Relaxed structures: AgCoO2

Films of AgCoO2 with (11-20) faces were cut to different thicknesses. Each has the bulk's composition, and bare surfaces. The in-plane lattice was held at the bulk's, and all atoms relaxed.

The (11-20) surface of AgCoO2 (P63/mmc), 4.3 Å film, relaxed in PBE:
24
Lattice="12.4266 0 0 0 5.0078 0 0 0 15.8912" pbc="T T F"
Ag 9.32 0.944 6.519
O 7.191 0.971 6.548
O 11.449 0.971 6.548
O 0.978 4.037 6.548
O 5.235 4.037 6.548
Ag 3.107 4.064 6.519
Co 0 2.504 6.664
Co 6.213 2.504 6.664
Co 0 0 7.946
Co 6.213 0 7.946
O 0.984 1.567 7.946
Ag 3.107 1.591 7.946
O 5.229 1.567 7.946
O 7.198 3.441 7.946
Ag 9.32 3.416 7.946
O 11.442 3.441 7.946
Co 0 2.504 9.227
Co 6.213 2.504 9.227
O 7.191 0.971 9.344
O 11.449 0.971 9.344
O 0.978 4.037 9.344
O 5.235 4.037 9.344
Ag 9.32 0.944 9.372
Ag 3.107 4.064 9.372

The (11-20) surface of AgCoO2 (P63/mmc), 5.8 Å film, relaxed in PBE:
32
Lattice="12.4266 0 0 0 5.0078 0 0 0 17.3368" pbc="T T F"
Ag 9.32 0.911 6.548
O 7.197 0.955 6.538
O 11.443 0.955 6.538
O 0.984 4.053 6.538
Ag 3.107 4.097 6.548
O 5.23 4.053 6.538
Co 0 2.504 6.67
Co 6.213 2.504 6.67
Co 0 0 7.881
Co 6.213 0 7.881
Ag 3.107 1.617 7.909
Ag 9.32 3.391 7.909
O 0.952 1.619 7.956
O 5.261 1.619 7.956
O 7.165 3.389 7.956
O 11.475 3.389 7.956
O 7.165 0.885 9.381
Ag 9.32 0.887 9.428
O 11.475 0.885 9.381
O 0.952 4.123 9.381
Ag 3.107 4.121 9.428
O 5.261 4.123 9.381
Co 0 2.504 9.455
Co 6.213 2.504 9.455
Co 0 0 10.667
Co 6.213 0 10.667
O 0.984 1.549 10.799
O 5.23 1.549 10.799
Ag 3.107 1.593 10.789
Ag 9.32 3.415 10.789
O 7.197 3.458 10.799
O 11.443 3.458 10.799

The (11-20) surface of AgCoO2 (P63/mmc), 7.2 Å film, relaxed in PBE:
40
Lattice="12.4266 0 0 0 5.0078 0 0 0 18.7823" pbc="T T F"
Ag 9.32 0.915 6.516
O 7.2 0.956 6.548
O 11.44 0.956 6.548
O 0.987 4.052 6.548
Ag 3.107 4.092 6.516
O 5.226 4.052 6.548
Co 0 2.504 6.658
Co 6.213 2.504 6.658
Co 0 0 7.906
Co 6.213 0 7.906
Ag 3.107 1.628 7.92
Ag 9.32 3.379 7.92
O 0.954 1.622 7.964
O 5.26 1.622 7.964
O 7.167 3.386 7.964
O 11.473 3.386 7.964
O 7.157 0.838 9.391
O 11.483 0.838 9.391
Ag 9.32 0.869 9.391
Co 0 2.504 9.391
Co 6.213 2.504 9.391
Ag 3.107 4.139 9.391
O 0.944 4.17 9.391
O 5.269 4.17 9.391
O 0.954 1.622 10.818
O 5.26 1.622 10.818
O 7.167 3.386 10.818
O 11.473 3.386 10.818
Co 0 0 10.876
Co 6.213 0 10.876
Ag 3.107 1.628 10.862
Ag 9.32 3.379 10.862
Co 0 2.504 12.124
Co 6.213 2.504 12.124
O 7.2 0.956 12.234
O 11.44 0.956 12.234
O 0.987 4.052 12.234
O 5.226 4.052 12.234
Ag 9.32 0.915 12.266
Ag 3.107 4.092 12.266
